Relaxed structures: NbV3O8

The amount of Fe in NbV3O8 was varied, by putting it in place of one V atom (site 2 of 3) in cells of 36 and 24 atoms. In each cell the atoms and the lattice relaxed.

NbV3O8 (Cm), spin-polarized, relaxed in r2SCAN:
{"group": "Cm", "cell": {"a": 12.256, "b": 3.728, "c": 6.594, "beta": 106.64}, "sites": [["Nb", "2a", 0.0003, 0, 0.9996], ["O", "2a", 0.0535, 0.5, 0.573], ["O", "2a", 0.0595, 0, 0.2777], ["O", "2a", 0.1326, 0, 0.9036], ["O", "2a", 0.252, 0, 0.6451], ["O", "2a", 0.3275, 0.5, 0.9804], ["O", "2a", 0.3289, 0, 0.2769], ["O", "2a", 0.4252, 0.5, 0.6175], ["O", "2a", 0.4582, 0, 0.9301], ["V", "2a", 0.0912, 0, 0.5841], ["V", "2a", 0.293, 0, 0.9547], ["V", "2a", 0.384, 0, 0.5343]]}

NbV3O8 (Cm), spin-polarized, relaxed in HSE06:
{"group": "Cm", "cell": {"a": 12.187, "b": 3.779, "c": 6.574, "beta": 106.47}, "sites": [["Nb", "2a", 0.4959, 0.5, 0.9959], ["O", "2a", 0.0512, 0.5, 0.5642], ["O", "2a", 0.059, 0, 0.2764], ["O", "2a", 0.129, 0, 0.9002], ["O", "2a", 0.2433, 0, 0.6407], ["O", "2a", 0.3286, 0, 0.2863], ["O", "2a", 0.3311, 0.5, 0.9807], ["O", "2a", 0.4325, 0.5, 0.6223], ["O", "2a", 0.4569, 0, 0.93], ["V", "2a", 0.095, 0, 0.5763], ["V", "2a", 0.2911, 0, 0.9655], ["V", "2a", 0.3922, 0, 0.5386]]}

Fe substituting for V (site 2 of 3) in NbV3O8 (Cm), 11.1% Fe, spin-polarized, relaxed in r2SCAN:
36
Lattice="-1.8724 -3.7385 6.3364 4.2352 1.8657 6.3338 -6.1118 5.6087 -0.0002" pbc="T T T"
O 0.18 -0.022 1.752
O -2.622 1.865 1.761
V -2.414 1.865 3.385
V 0.089 -0.001 3.649
O -0.414 1.905 3.597
O -6.531 3.702 3.633
O -2.019 0.004 3.921
O -2.072 3.735 3.891
O -4.295 5.603 3.977
O -4.237 1.852 4.085
O -0.101 0.019 5.669
O -6.187 1.854 5.714
O -0.078 3.746 5.698
O -2.246 -1.857 5.906
O -2.248 1.868 5.883
O -2.246 5.596 5.864
V -4.333 1.852 6.049
V 1.77 3.757 6.058
O -3.936 0.005 6.225
Fe 1.737 -0.014 6.182
O 2.187 1.907 6.203
O -3.926 3.692 6.21
Nb -1.847 0.009 6.339
Nb 4.193 1.855 6.308
Nb -1.899 3.738 6.337
O -1.616 0.03 8.1
O -4.469 1.871 8.099
O -1.66 3.734 8.094
O 1.592 -0.006 8.161
V -4.283 1.863 9.726
V 1.826 0.004 9.774
V -1.85 -0.024 10.029
O -2.302 1.874 9.951
V -1.855 3.745 10.039
O -3.954 3.736 10.279
O -0.001 0.013 10.437

Fe substituting for V (site 2 of 3) in NbV3O8 (Cm), 11.1% Fe, spin-polarized, relaxed in PBEsol:
36
Lattice="-1.8677 -3.7444 6.2405 4.1858 1.8703 6.2274 -6.0561 5.6174 0.0116" pbc="T T T"
O 0.124 -0.064 1.733
O -2.558 1.867 1.715
V -2.38 1.861 3.392
V 0.083 -0.005 3.613
O -0.402 1.848 3.566
O -6.473 3.753 3.637
O -2.013 3.731 3.808
O -4.225 5.615 3.837
O -2.077 -0.008 3.863
O -4.2 1.883 4.012
O -0.144 0.013 5.584
O -0.077 3.728 5.642
O -6.119 1.884 5.689
O -2.188 5.605 5.654
O -2.273 -1.872 5.846
O -2.272 1.878 5.791
O 2.115 1.882 6.042
O -3.929 3.737 6.05
O -3.976 -0.004 6.051
Fe 1.707 -0.003 6.061
V -4.313 1.87 6.095
V 1.731 3.749 6.067
Nb -1.897 0.003 6.22
Nb 4.124 1.844 6.178
Nb -1.922 3.762 6.218
O -4.365 1.879 7.943
O -1.671 0.012 8.001
O 1.588 -0.004 8.024
O -1.699 3.795 7.993
V 1.792 0.007 9.638
V -4.229 1.873 9.648
O -2.234 1.889 9.826
V -1.822 -0.002 9.867
V -1.808 3.749 9.882
O -3.904 3.763 10.116
O -0.006 -0.011 10.264

Fe substituting for V (site 2 of 3) in NbV3O8 (Cm), 11.1% Fe, spin-polarized, relaxed in HSE06:
36
Lattice="-1.8704 -3.7589 6.3206 4.2328 1.8772 6.3194 -6.103 5.6357 -0.0016" pbc="T T T"
O 0.176 -0.042 1.749
O -2.62 1.867 1.786
V -2.411 1.891 3.38
V 0.076 -0.088 3.647
O -0.374 1.925 3.577
O -6.538 3.7 3.601
O -1.969 0.01 3.915
O -2.038 3.767 3.868
O -4.346 5.604 3.991
O -4.267 1.862 4.058
O -0.104 3.787 5.634
O -0.099 -0.024 5.671
O -6.216 1.866 5.66
O -2.253 5.641 5.837
O -2.233 -1.868 5.905
O -2.218 1.898 5.871
V -4.319 1.89 6.029
V 1.781 3.775 6.036
O -3.863 0.014 6.239
Fe 1.711 0 6.185
O 2.201 1.876 6.199
O -3.886 3.771 6.217
Nb -1.886 0.022 6.336
Nb 4.182 1.877 6.294
Nb -1.897 3.778 6.319
O 1.579 0.013 8.141
O -1.6 0.051 8.085
O -4.483 1.905 8.109
O -1.627 3.782 8.063
V 1.855 0.004 9.743
V -4.265 1.887 9.704
O -2.29 1.937 9.907
V -1.837 -0.131 10.008
V -1.853 3.674 10.015
O -3.955 3.762 10.25
O -0.036 0.011 10.393

Fe substituting for V (site 2 of 3) in NbV3O8 (Cm), 16.7% Fe, spin-polarized, relaxed in r2SCAN:
24
Lattice="6.0994 -1.8783 0.0043 -1.8678 3.7484 6.3365 -1.8629 -3.7489 6.3382" pbc="T T T"
O 0.179 -0.027 1.755
V 3.716 -0.005 3.401
O -0.417 -1.911 3.632
V 0.094 -0.003 3.649
O -0.41 1.915 3.586
O 4.104 -1.875 3.916
O 1.814 -0.016 3.984
O -0.076 -3.762 5.713
O -0.094 0.019 5.671
O 3.87 -3.751 5.908
O 3.845 -0.005 5.858
V 1.772 -3.746 6.068
O 2.191 -1.906 6.223
Fe 1.727 -0.024 6.191
O 2.179 1.899 6.208
Nb 4.234 -1.868 6.339
Nb 4.182 1.859 6.316
O 1.645 -3.757 8.11
O -1.617 0.03 8.093
O 1.591 0 8.159
V 1.84 -0.001 9.776
V -1.834 0.001 10.04
O 2.163 -1.88 10.274
O 0.018 0.012 10.454

Fe substituting for V (site 2 of 3) in NbV3O8 (Cm), 16.7% Fe, spin-polarized, relaxed in PBEsol:
24
Lattice="6.0201 -1.8918 -0.0115 -1.8682 3.7482 6.2632 -1.8477 -3.7523 6.2716" pbc="T T T"
O 0.076 -0.085 1.733
V 3.658 -0.023 3.425
V 0.078 0.013 3.622
O -0.359 1.887 3.552
O -0.396 -1.881 3.672
O 3.997 -1.905 3.842
O 1.813 -0.005 3.779
O 3.77 -0.03 5.644
O -0.105 0.06 5.604
O -0.06 -3.762 5.712
O 3.797 -3.767 5.876
O 2.062 1.909 6.022
O 2.108 -1.936 6.066
V 1.71 -3.76 6.165
Nb 4.142 -1.88 6.229
Fe 1.705 -0.038 6.173
Nb 4.049 1.821 6.203
O 1.662 -3.768 7.959
O -1.661 0.076 8.03
O 1.6 -0.032 8.084
V 1.804 -0.015 9.706
V -1.783 -0.006 9.91
O 2.16 -1.884 10.149
O -0.001 -0.008 10.307
